Crystal record: Ba4SbS2 (Cmcm)

The starting structure is a calculated one from the Alexandria database (agm006076386).

Structure relaxed by r2SCAN in our DFT code. Relaxed separately: PBEsol (our DFT code) and the machine-learned potential PET-OMat-S.

Computing times, on virtual CPUs of a shared AMD EPYC server
Method | k-points | One run
r2SCAN (our DFT code) | 7×7×2 | 2.7 min on 4 CPUs
r2SCAN (VASP) | 7×7×2 | not given
PBEsol (our DFT code) | 7×7×2 | 1.9 min on 4 CPUs
r2SCAN+D4 (our DFT code) | 7×7×2 | 70 s on 2 CPUs
HSE06 (VASP) | 4×4×1 | not given
PET-OMat-S | n/a | under 1 s on 1 CPU
One run is the wall time to compute the 14-atom cell from scratch, at fixed geometry with those k-points, plus any analysis of its bands, orbitals and charges, which differs between methods.

The formation energy's elemental references include the S8 molecule. The density of states is a broadened average over interpolated bands, and can be 20% or more from the value at the Fermi level itself.

Property | Method and value
Formation energy (eV/atom) | r2SCAN gives −1.799, PBEsol gives −1.572, PET-OMat-S gives −1.522
Volume per atom (Å³) | r2SCAN gives 38.75, PBEsol gives 36.72, PET-OMat-S gives 39.29
Bulk modulus (GPa) | PBEsol gives 33, PET-OMat-S gives 29
Density of states within 0.4 eV of E_F (states/eV per atom) | r2SCAN gives 0.55, PBEsol gives 0.57
Shear modulus (GPa) | PBEsol gives 16, PET-OMat-S gives 14
Debye temperature from elasticity (K) | PBEsol gives 181, PET-OMat-S gives 173

It has no band gap in r2SCAN, and the states at the Fermi level are mainly Ba d.

At 0 K, PBEsol finds no imaginary vibration at the zone centre, though PET-OMat-S finds a vibration that is very soft or unstable.

The crystal is orthorhombic (Cmcm). Its primitive cell in fractional coordinates:
a, b, c = 7.858, 7.858, 15.309 Å; α, β, γ = 90°, 90°, 144.98°
S 0.6332 0.3668 0.0582
S 0.3668 0.6332 0.9418
S 0.3668 0.6332 0.5582
S 0.6332 0.3668 0.4418
Sb 0.8858 0.1142 0.25
Sb 0.1142 0.8858 0.75
Ba 0 0 0
Ba 0 0 0.5
Ba 0.5539 0.4461 0.25
Ba 0.4461 0.5539 0.75
Ba 0.7301 0.2699 0.6187
Ba 0.2699 0.7301 0.3813
Ba 0.2699 0.7301 0.1187
Ba 0.7301 0.2699 0.8813